Relaxed structures: CdHgZn2Se4

A uniaxial stress strained CdHgZn2Se4 along [100]. Positive strain is tensile. Indices refer to the conventional cell of the ordered crystal (Cm). The atoms and the rest of the lattice relaxed, so that the only stress is the imposed one.

CdHgZn2Se4 (Cm), -2% uniaxial strain along [100], relaxed in HSE06:
{"group": "Cm", "cell": {"a": 15.175, "b": 4.201, "c": 7.267, "beta": 116.61}, "sites": [["Cd", "2a", 0.0053, 0.5, 0.1748], ["Hg", "2a", 0.246, 0.5, 0.0846], ["Se", "2a", 0.0518, 0.5, 0.8655], ["Se", "2a", 0.0708, 0, 0.4178], ["Se", "2a", 0.3121, 0, 0.9645], ["Se", "2a", 0.3131, 0.5, 0.4918], ["Zn", "2a", 0.2538, 0, 0.5899], ["Zn", "2a", 0.4972, 0.5, 0.6609]]}

CdHgZn2Se4 (Cm), -2% uniaxial strain along [100], relaxed in PBEsol:
{"group": "Cm", "cell": {"a": 15.014, "b": 4.155, "c": 7.191, "beta": 116.47}, "sites": [["Cd", "2a", 0.0059, 0.5, 0.1753], ["Hg", "2a", 0.245, 0.5, 0.085], ["Se", "2a", 0.0505, 0.5, 0.8625], ["Se", "2a", 0.0718, 0, 0.4192], ["Se", "2a", 0.3127, 0, 0.9646], ["Se", "2a", 0.3132, 0.5, 0.4931], ["Zn", "2a", 0.2544, 0, 0.5911], ["Zn", "2a", 0.4966, 0.5, 0.6593]]}

CdHgZn2Se4 (Cm), -2% uniaxial strain along [100], relaxed in r2SCAN:
{"group": "Cm", "cell": {"a": 15.116, "b": 4.179, "c": 7.248, "beta": 116.4}, "sites": [["Cd", "2a", 0.0054, 0.5, 0.174], ["Hg", "2a", 0.2452, 0.5, 0.087], ["Se", "2a", 0.0507, 0.5, 0.8619], ["Se", "2a", 0.0717, 0, 0.4187], ["Se", "2a", 0.3123, 0, 0.9635], ["Se", "2a", 0.3137, 0.5, 0.4945], ["Zn", "2a", 0.254, 0, 0.5913], ["Zn", "2a", 0.4971, 0.5, 0.6592]]}

CdHgZn2Se4 (Cm), -1% uniaxial strain along [100], relaxed in HSE06:
{"group": "Cm", "cell": {"a": 15.33, "b": 4.189, "c": 7.273, "beta": 117.11}, "sites": [["Cd", "2a", 0.0051, 0.5, 0.1747], ["Hg", "2a", 0.2454, 0.5, 0.0822], ["Se", "2a", 0.0519, 0.5, 0.8671], ["Se", "2a", 0.0712, 0, 0.42], ["Se", "2a", 0.3126, 0, 0.965], ["Se", "2a", 0.3133, 0.5, 0.4915], ["Zn", "2a", 0.2537, 0, 0.5892], ["Zn", "2a", 0.4968, 0.5, 0.6602]]}

CdHgZn2Se4 (Cm), -1% uniaxial strain along [100], relaxed in PBEsol:
{"group": "Cm", "cell": {"a": 15.167, "b": 4.142, "c": 7.196, "beta": 116.98}, "sites": [["Cd", "2a", 0.0056, 0.5, 0.1754], ["Hg", "2a", 0.2445, 0.5, 0.0823], ["Se", "2a", 0.0506, 0.5, 0.8644], ["Se", "2a", 0.0722, 0, 0.4217], ["Se", "2a", 0.3132, 0, 0.9648], ["Se", "2a", 0.3134, 0.5, 0.4925], ["Zn", "2a", 0.2543, 0, 0.59], ["Zn", "2a", 0.4963, 0.5, 0.6588]]}

CdHgZn2Se4 (Cm), -1% uniaxial strain along [100], relaxed in r2SCAN:
{"group": "Cm", "cell": {"a": 15.27, "b": 4.167, "c": 7.253, "beta": 116.92}, "sites": [["Cd", "2a", 0.0053, 0.5, 0.1746], ["Hg", "2a", 0.2444, 0.5, 0.0836], ["Se", "2a", 0.0506, 0.5, 0.8638], ["Se", "2a", 0.0723, 0, 0.4215], ["Se", "2a", 0.3129, 0, 0.9639], ["Se", "2a", 0.3138, 0.5, 0.4936], ["Zn", "2a", 0.2541, 0, 0.5904], ["Zn", "2a", 0.4966, 0.5, 0.6587]]}

CdHgZn2Se4 (Cm), +1% uniaxial strain along [100], relaxed in HSE06:
{"group": "Cm", "cell": {"a": 15.563, "b": 4.168, "c": 7.28, "beta": 117.55}, "sites": [["Cd", "2a", 0.0045, 0.5, 0.8351], ["Hg", "2a", 0.2443, 0.5, 0.4103], ["Se", "2a", 0.0522, 0.5, 0.2348], ["Se", "2a", 0.0721, 0, 0.7206], ["Se", "2a", 0.3134, 0, 0.6604], ["Se", "2a", 0.3137, 0.5, 0.1358], ["Zn", "2a", 0.2536, 0, 0.9192], ["Zn", "2a", 0.4962, 0.5, 0.3338]]}

CdHgZn2Se4 (Cm), +1% uniaxial strain along [100], relaxed in PBEsol:
{"group": "Cm", "cell": {"a": 15.417, "b": 4.12, "c": 7.203, "beta": 117.6}, "sites": [["Cd", "2a", 0.495, 0, 0.1649], ["Hg", "2a", 0.2567, 0, 0.5911], ["Se", "2a", 0.186, 0.5, 0.338], ["Se", "2a", 0.1862, 0, 0.8647], ["Se", "2a", 0.4268, 0.5, 0.2796], ["Se", "2a", 0.4491, 0, 0.7655], ["Zn", "2a", 0.0044, 0, 0.666], ["Zn", "2a", 0.2459, 0.5, 0.0801]]}

CdHgZn2Se4 (Cm), +1% uniaxial strain along [100], relaxed in r2SCAN:
{"group": "Cm", "cell": {"a": 15.545, "b": 4.146, "c": 7.26, "beta": 117.69}, "sites": [["Cd", "2a", 0.005, 0.5, 0.8351], ["Hg", "2a", 0.243, 0.5, 0.4079], ["Se", "2a", 0.0507, 0.5, 0.2347], ["Se", "2a", 0.0733, 0, 0.7206], ["Se", "2a", 0.3139, 0, 0.6625], ["Se", "2a", 0.314, 0.5, 0.1353], ["Zn", "2a", 0.2542, 0, 0.9193], ["Zn", "2a", 0.4958, 0.5, 0.3346]]}

CdHgZn2Se4 (Cm), +2% uniaxial strain along [100], relaxed in HSE06:
{"group": "Cm", "cell": {"a": 15.547, "b": 4.158, "c": 7.283, "beta": 116.83}, "sites": [["Cd", "2a", 0.4958, 0, 0.1649], ["Hg", "2a", 0.2563, 0, 0.5891], ["Se", "2a", 0.1861, 0, 0.864], ["Se", "2a", 0.1863, 0.5, 0.3397], ["Se", "2a", 0.4275, 0.5, 0.2801], ["Se", "2a", 0.4475, 0, 0.7659], ["Zn", "2a", 0.004, 0, 0.6658], ["Zn", "2a", 0.2465, 0.5, 0.0805]]}

CdHgZn2Se4 (Cm), +2% uniaxial strain along [100], relaxed in PBEsol:
{"group": "Cm", "cell": {"a": 15.395, "b": 4.111, "c": 7.205, "beta": 116.86}, "sites": [["Cd", "2a", 0.4953, 0, 0.165], ["Hg", "2a", 0.2573, 0, 0.5904], ["Se", "2a", 0.1857, 0.5, 0.3382], ["Se", "2a", 0.186, 0, 0.8645], ["Se", "2a", 0.4264, 0.5, 0.2804], ["Se", "2a", 0.4488, 0, 0.7662], ["Zn", "2a", 0.0046, 0, 0.6656], ["Zn", "2a", 0.2459, 0.5, 0.0797]]}

CdHgZn2Se4 (Cm), +2% uniaxial strain along [100], relaxed in r2SCAN:
{"group": "Cm", "cell": {"a": 15.523, "b": 4.136, "c": 7.262, "beta": 116.96}, "sites": [["Cd", "2a", 0.0047, 0.5, 0.8349], ["Hg", "2a", 0.2424, 0.5, 0.409], ["Se", "2a", 0.0509, 0.5, 0.2339], ["Se", "2a", 0.0738, 0, 0.7196], ["Se", "2a", 0.3142, 0.5, 0.1355], ["Se", "2a", 0.3143, 0, 0.6625], ["Zn", "2a", 0.2542, 0, 0.9198], ["Zn", "2a", 0.4955, 0.5, 0.3348]]}

CdHgZn2Se4 (Cm), +2% uniaxial strain along [100], other dimensions held, relaxed in HSE06:
{"group": "Cm", "cell": {"a": 15.682, "b": 4.178, "c": 7.308, "beta": 117.28}, "sites": [["Cd", "2a", 0.004, 0.5, 0.8347], ["Hg", "2a", 0.2441, 0.5, 0.4106], ["Se", "2a", 0.0528, 0.5, 0.2348], ["Se", "2a", 0.0721, 0, 0.7205], ["Se", "2a", 0.3135, 0, 0.6607], ["Se", "2a", 0.3139, 0.5, 0.1363], ["Zn", "2a", 0.2533, 0, 0.9189], ["Zn", "2a", 0.4962, 0.5, 0.3336]]}

CdHgZn2Se4 (Cm), +2% uniaxial strain along [100], other dimensions held, relaxed in PBEsol:
{"group": "Cm", "cell": {"a": 15.538, "b": 4.131, "c": 7.231, "beta": 117.34}, "sites": [["Cd", "2a", 0.0043, 0.5, 0.8344], ["Hg", "2a", 0.2431, 0.5, 0.4089], ["Se", "2a", 0.0515, 0.5, 0.2344], ["Se", "2a", 0.0733, 0, 0.7206], ["Se", "2a", 0.314, 0, 0.6621], ["Se", "2a", 0.3142, 0.5, 0.1359], ["Zn", "2a", 0.2539, 0, 0.9197], ["Zn", "2a", 0.4957, 0.5, 0.334]]}

CdHgZn2Se4 (Cm), +2% uniaxial strain along [100], other dimensions held, relaxed in r2SCAN:
{"group": "Cm", "cell": {"a": 15.665, "b": 4.157, "c": 7.289, "beta": 117.43}, "sites": [["Cd", "2a", 0.4956, 0, 0.1657], ["Hg", "2a", 0.2573, 0, 0.5918], ["Se", "2a", 0.1856, 0, 0.8641], ["Se", "2a", 0.186, 0.5, 0.3373], ["Se", "2a", 0.4265, 0.5, 0.2794], ["Se", "2a", 0.4488, 0, 0.7655], ["Zn", "2a", 0.0041, 0, 0.6655], ["Zn", "2a", 0.246, 0.5, 0.0808]]}
